Relaxed structures: MgCd3S2Se2

One point defect at a time was put into MgCd3S2Se2: S vacancy (next to 4 Cd); Se-on-S antisite (next to 4 Cd); S vacancy (next to 2 Cd and 2 Mg). The perfect cell has 32 atoms. Its lattice was held, and the atoms relaxed.

MgCd3S2Se2 (Amm2), relaxed in HSE06:
{"group": "Amm2", "cell": {"a": 4.215, "b": 8.439, "c": 11.913}, "sites": [["Cd", "2a", 0, 0, 0.5041], ["Cd", "4e", 0.5, 0.2489, 0.2441], ["Mg", "2a", 0, 0, 0.0083], ["S", "2b", 0.5, 0, 0.1194], ["S", "2b", 0.5, 0, 0.6246], ["Se", "4d", 0, 0.2435, 0.8777]]}

MgCd3S2Se2 (Amm2), relaxed in PBEsol:
{"group": "Amm2", "cell": {"a": 4.187, "b": 8.363, "c": 11.801}, "sites": [["Cd", "2a", 0, 0, 0.504], ["Cd", "4e", 0.5, 0.2491, 0.244], ["Mg", "2a", 0, 0, 0.0091], ["S", "2b", 0.5, 0, 0.1206], ["S", "2b", 0.5, 0, 0.6242], ["Se", "4d", 0, 0.244, 0.8771]]}

MgCd3S2Se2 (Amm2), relaxed in r2SCAN+rVV10:
{"group": "Amm2", "cell": {"a": 4.192, "b": 8.395, "c": 11.833}, "sites": [["Cd", "2a", 0, 0, 0.504], ["Cd", "4e", 0.5, 0.2485, 0.244], ["Mg", "2a", 0, 0, 0.0084], ["S", "2b", 0.5, 0, 0.1191], ["S", "2b", 0.5, 0, 0.6247], ["Se", "4d", 0, 0.2433, 0.8778]]}

A neutral S vacancy (next to 4 Cd) in MgCd3S2Se2 (Amm2), 32-atom cell, relaxed in HSE06:
31
Lattice="-8.4309 0 0 4.2154 -8.4394 0 0 0 11.9127" pbc="T T T"
Cd -0.038 -4.276 0.012
Cd -4.253 -4.167 0.012
Se -4.244 -6.383 1.472
Se -0.029 -2.06 1.472
Se -0.154 -6.438 1.565
Se -4.369 -2.005 1.565
Cd 2.043 -6.23 3.021
Cd -2.173 -2.213 3.021
Cd -2.261 -6.737 3.272
Cd -6.476 -1.706 3.272
S -1.99 -0.002 4.38
S -2.129 -4.349 4.493
S -6.345 -4.094 4.493
Cd -7.963 -0.002 5.409
Mg -4.229 -4.259 5.804
Mg -0.014 -4.183 5.804
Cd -3.647 -0.002 6.194
Se -4.192 -6.406 7.257
Se 0.024 -2.037 7.257
Se -0.006 -6.237 7.415
Se -4.221 -2.206 7.415
Cd -2.183 -6.347 8.984
Cd 2.177 -6.331 8.965
Cd -6.399 -2.096 8.984
Cd -2.038 -2.112 8.965
S -2.137 -4.212 10.429
S 2.078 -4.23 10.429
S -6.362 -0.002 10.487
S -2.144 -0.002 10.463
Mg -4.246 -0.002 11.841
Mg -0.057 -0.002 11.824

A neutral S vacancy (next to 4 Cd) in MgCd3S2Se2 (Amm2), 32-atom cell, relaxed in PBEsol:
31
Lattice="-8.3731 0 0 4.1865 -8.3627 0 0 0 11.801" pbc="T T T"
Cd -0.037 -4.244 0.019
Cd -4.223 -4.122 0.019
Se -4.204 -6.317 1.474
Se -0.018 -2.048 1.474
Se -0.17 -6.378 1.573
Se -4.357 -1.988 1.573
Cd 2.027 -6.163 2.988
Cd -2.16 -2.203 2.988
Cd -2.252 -6.726 3.275
Cd -6.439 -1.639 3.275
S -1.96 -0.002 4.33
S -2.114 -4.333 4.424
S -6.3 -4.033 4.424
Cd -7.899 -0.002 5.344
Mg -4.201 -4.223 5.732
Mg -0.014 -4.143 5.732
Cd -3.604 -0.002 6.139
Se -4.161 -6.367 7.18
Se 0.025 -1.999 7.18
Se -0.012 -6.179 7.351
Se -4.199 -2.187 7.351
Cd -2.174 -6.285 8.903
Cd 2.163 -6.276 8.87
Cd -6.361 -2.081 8.903
Cd -2.024 -2.09 8.87
S -2.122 -4.167 10.336
S 2.064 -4.198 10.336
S -2.128 -0.002 10.348
S -6.317 -0.002 10.378
Mg -4.212 -0.002 11.728
Mg -0.057 -0.002 11.71

A neutral S vacancy (next to 4 Cd) in MgCd3S2Se2 (Amm2), 32-atom cell, relaxed in r2SCAN:
31
Lattice="-8.421 0 0 4.2105 -8.4323 0 0 0 11.8901" pbc="T T T"
Cd -0.036 -4.275 0.02
Cd -4.247 -4.16 0.02
Se -4.228 -6.378 1.475
Se -0.017 -2.058 1.475
Se -0.164 -6.435 1.57
Se -4.374 -2 1.57
Cd 2.041 -6.213 3.009
Cd -2.169 -2.222 3.009
Cd -2.257 -6.77 3.295
Cd -6.468 -1.665 3.295
S -1.975 -0.002 4.36
S -2.128 -4.358 4.478
S -6.339 -4.077 4.478
Cd -7.934 -0.002 5.384
Mg -4.227 -4.255 5.786
Mg -0.016 -4.18 5.786
Cd -3.623 -0.002 6.183
Se -4.191 -6.408 7.231
Se 0.019 -2.028 7.231
Se -0.012 -6.23 7.396
Se -4.223 -2.205 7.396
Cd 2.173 -6.33 8.942
Cd -2.037 -2.106 8.942
Cd -2.189 -6.341 8.966
Cd -6.4 -2.094 8.966
S -2.134 -4.205 10.409
S 2.076 -4.231 10.409
S -2.145 -0.002 10.446
S -6.357 -0.002 10.469
Mg -4.243 -0.002 11.822
Mg -0.058 -0.002 11.805

A neutral S vacancy (next to 4 Cd) in MgCd3S2Se2 (Amm2), 32-atom cell, relaxed in r2SCAN+rVV10:
31
Lattice="-8.3844 0 0 4.1922 -8.3951 0 0 0 11.8335" pbc="T T T"
Cd -0.035 -4.257 0.026
Cd -4.227 -4.141 0.026
Se -4.192 -6.35 1.476
Se 0 -2.048 1.476
Se -0.164 -6.408 1.569
Se -4.356 -1.99 1.569
Cd 2.04 -6.18 2.991
Cd -2.152 -2.218 2.991
Cd -2.234 -6.769 3.299
Cd -6.426 -1.629 3.299
S -1.958 -0.002 4.336
S -2.118 -4.351 4.448
S -6.31 -4.047 4.448
Cd -7.895 -0.002 5.37
Mg -4.209 -4.237 5.75
Mg -0.017 -4.161 5.75
Cd -3.632 -0.002 6.13
Se -4.179 -6.382 7.192
Se 0.013 -2.016 7.192
Se -0.023 -6.202 7.355
Se -4.215 -2.197 7.355
Cd -2.187 -6.31 8.926
Cd 2.156 -6.306 8.894
Cd -6.379 -2.089 8.926
Cd -2.036 -2.092 8.894
S -2.125 -4.181 10.36
S 2.067 -4.217 10.36
S -6.331 -0.002 10.418
S -2.137 -0.002 10.396
Mg -4.225 -0.002 11.766
Mg -0.059 -0.002 11.752

A neutral Se-on-S antisite (next to 4 Cd) in MgCd3S2Se2 (Amm2), 32-atom cell, relaxed in HSE06:
{"group": "Cmm2", "cell": {"a": 8.431, "b": 16.879, "c": 11.913}, "sites": [["Cd", "4c", 0.25, 0.25, 0.9946], ["Cd", "4d", 0.2435, 0, 0.5006], ["Cd", "4e", 0, 0.1249, 0.2557], ["Cd", "4e", 0, 0.125, 0.7579], ["Cd", "4e", 0, 0.37, 0.2515], ["Cd", "4e", 0, 0.376, 0.7556], ["Mg", "4c", 0.25, 0.25, 0.4917], ["Mg", "4d", 0.2497, 0.5, 0.9913], ["S", "2a", 0, 0, 0.3755], ["S", "2a", 0, 0, 0.8809], ["S", "2b", 0, 0.5, 0.8805], ["S", "4e", 0, 0.2486, 0.3808], ["S", "4e", 0, 0.2509, 0.8754], ["Se", "2b", 0, 0.5, 0.3748], ["Se", "8f", 0.2484, 0.1222, 0.1207], ["Se", "8f", 0.2488, 0.1291, 0.6238]]}

A neutral Se-on-S antisite (next to 4 Cd) in MgCd3S2Se2 (Amm2), 32-atom cell, relaxed in PBEsol:
{"group": "Cmm2", "cell": {"a": 8.373, "b": 16.725, "c": 11.801}, "sites": [["Cd", "4c", 0.25, 0.25, 0.9946], ["Cd", "4d", 0.2432, 0, 0.5009], ["Cd", "4e", 0, 0.1247, 0.2559], ["Cd", "4e", 0, 0.1252, 0.7583], ["Cd", "4e", 0, 0.37, 0.2514], ["Cd", "4e", 0, 0.376, 0.7555], ["Mg", "4c", 0.25, 0.25, 0.4908], ["Mg", "4d", 0.2497, 0.5, 0.9905], ["S", "2a", 0, 0, 0.3758], ["S", "2a", 0, 0, 0.8798], ["S", "2b", 0, 0.5, 0.8793], ["S", "4e", 0, 0.2485, 0.3796], ["S", "4e", 0, 0.2511, 0.8758], ["Se", "2b", 0, 0.5, 0.3752], ["Se", "8f", 0.2483, 0.1224, 0.1213], ["Se", "8f", 0.2487, 0.129, 0.6245]]}

A neutral Se-on-S antisite (next to 4 Cd) in MgCd3S2Se2 (Amm2), 32-atom cell, relaxed in r2SCAN:
{"group": "Cmm2", "cell": {"a": 8.421, "b": 16.865, "c": 11.89}, "sites": [["Cd", "4c", 0.25, 0.25, 0.9945], ["Cd", "4d", 0.2435, 0, 0.5007], ["Cd", "4e", 0, 0.1249, 0.7581], ["Cd", "4e", 0, 0.125, 0.2558], ["Cd", "4e", 0, 0.3698, 0.2514], ["Cd", "4e", 0, 0.3763, 0.7555], ["Mg", "4c", 0.25, 0.25, 0.4917], ["Mg", "4d", 0.2497, 0.5, 0.9914], ["S", "2a", 0, 0, 0.3753], ["S", "2a", 0, 0, 0.8812], ["S", "2b", 0, 0.5, 0.8808], ["S", "4e", 0, 0.2486, 0.3811], ["S", "4e", 0, 0.251, 0.8752], ["Se", "2b", 0, 0.5, 0.3745], ["Se", "8f", 0.2483, 0.1221, 0.1206], ["Se", "8f", 0.2487, 0.1292, 0.6238]]}

A neutral Se-on-S antisite (next to 4 Cd) in MgCd3S2Se2 (Amm2), 32-atom cell, relaxed in r2SCAN+rVV10:
{"group": "Cmm2", "cell": {"a": 8.384, "b": 16.79, "c": 11.833}, "sites": [["Cd", "4c", 0.25, 0.25, 0.9945], ["Cd", "4d", 0.2435, 0, 0.5008], ["Cd", "4e", 0, 0.1249, 0.7582], ["Cd", "4e", 0, 0.125, 0.2559], ["Cd", "4e", 0, 0.3696, 0.2514], ["Cd", "4e", 0, 0.3764, 0.7555], ["Mg", "4c", 0.25, 0.25, 0.4916], ["Mg", "4d", 0.2497, 0.5, 0.9913], ["S", "2a", 0, 0, 0.3753], ["S", "2a", 0, 0, 0.8812], ["S", "2b", 0, 0.5, 0.8808], ["S", "4e", 0, 0.2486, 0.3811], ["S", "4e", 0, 0.2511, 0.8751], ["Se", "2b", 0, 0.5, 0.3744], ["Se", "8f", 0.2483, 0.1221, 0.1206], ["Se", "8f", 0.2487, 0.1293, 0.6238]]}

A neutral S vacancy (next to 2 Cd and 2 Mg) in MgCd3S2Se2 (Amm2), 32-atom cell, relaxed in HSE06:
{"group": "Cmm2", "cell": {"a": 8.431, "b": 16.879, "c": 11.913}, "sites": [["Cd", "4c", 0.25, 0.25, 0.9842], ["Cd", "4d", 0.2461, 0, 0.4987], ["Cd", "4e", 0, 0.1264, 0.2547], ["Cd", "4e", 0, 0.134, 0.7484], ["Cd", "4e", 0, 0.375, 0.2571], ["Cd", "4e", 0, 0.4107, 0.7753], ["Mg", "4c", 0.25, 0.25, 0.4973], ["Mg", "4d", 0.2253, 0, 0.9961], ["S", "2a", 0, 0, 0.3727], ["S", "2a", 0, 0, 0.8698], ["S", "2b", 0, 0.5, 0.3761], ["S", "4e", 0, 0.2496, 0.3814], ["S", "4e", 0, 0.2626, 0.8671], ["Se", "8f", 0.2398, 0.3731, 0.6272], ["Se", "8f", 0.2488, 0.3769, 0.1182]]}

A neutral S vacancy (next to 2 Cd and 2 Mg) in MgCd3S2Se2 (Amm2), 32-atom cell, relaxed in PBEsol:
{"group": "Cmm2", "cell": {"a": 8.373, "b": 16.725, "c": 11.801}, "sites": [["Cd", "4c", 0.25, 0.25, 0.9846], ["Cd", "4d", 0.2463, 0, 0.4993], ["Cd", "4e", 0, 0.1254, 0.2532], ["Cd", "4e", 0, 0.1339, 0.7486], ["Cd", "4e", 0, 0.3748, 0.2571], ["Cd", "4e", 0, 0.4115, 0.779], ["Mg", "4c", 0.25, 0.25, 0.4974], ["Mg", "4d", 0.2328, 0, 0.99], ["S", "2a", 0, 0, 0.3739], ["S", "2a", 0, 0, 0.8669], ["S", "2b", 0, 0.5, 0.3769], ["S", "4e", 0, 0.2489, 0.3803], ["S", "4e", 0, 0.2634, 0.8668], ["Se", "8f", 0.2371, 0.3736, 0.6297], ["Se", "8f", 0.2481, 0.3771, 0.1178]]}

A neutral S vacancy (next to 2 Cd and 2 Mg) in MgCd3S2Se2 (Amm2), 32-atom cell, relaxed in r2SCAN:
{"group": "Cmm2", "cell": {"a": 8.421, "b": 16.865, "c": 11.89}, "sites": [["Cd", "4c", 0.25, 0.25, 0.9836], ["Cd", "4d", 0.246, 0, 0.499], ["Cd", "4e", 0, 0.1264, 0.2543], ["Cd", "4e", 0, 0.1342, 0.7483], ["Cd", "4e", 0, 0.3747, 0.2573], ["Cd", "4e", 0, 0.4123, 0.7772], ["Mg", "4c", 0.25, 0.25, 0.4979], ["Mg", "4d", 0.2265, 0, 0.9949], ["S", "2a", 0, 0, 0.3726], ["S", "2a", 0, 0, 0.8691], ["S", "2b", 0, 0.5, 0.3762], ["S", "4e", 0, 0.2493, 0.3818], ["S", "4e", 0, 0.2635, 0.8662], ["Se", "8f", 0.2385, 0.3731, 0.6279], ["Se", "8f", 0.2485, 0.377, 0.1176]]}

A neutral S vacancy (next to 2 Cd and 2 Mg) in MgCd3S2Se2 (Amm2), 32-atom cell, relaxed in r2SCAN+rVV10:
{"group": "Cmm2", "cell": {"a": 8.384, "b": 16.79, "c": 11.833}, "sites": [["Cd", "4c", 0.25, 0.25, 0.984], ["Cd", "4d", 0.2462, 0, 0.4994], ["Cd", "4e", 0, 0.126, 0.2535], ["Cd", "4e", 0, 0.134, 0.7482], ["Cd", "4e", 0, 0.3745, 0.2574], ["Cd", "4e", 0, 0.4123, 0.7793], ["Mg", "4c", 0.25, 0.25, 0.4982], ["Mg", "4d", 0.2306, 0, 0.9919], ["S", "2a", 0, 0, 0.373], ["S", "2a", 0, 0, 0.8683], ["S", "2b", 0, 0.5, 0.3763], ["S", "4e", 0, 0.2488, 0.3818], ["S", "4e", 0, 0.2637, 0.866], ["Se", "8f", 0.237, 0.3731, 0.6288], ["Se", "8f", 0.2481, 0.3773, 0.1171]]}
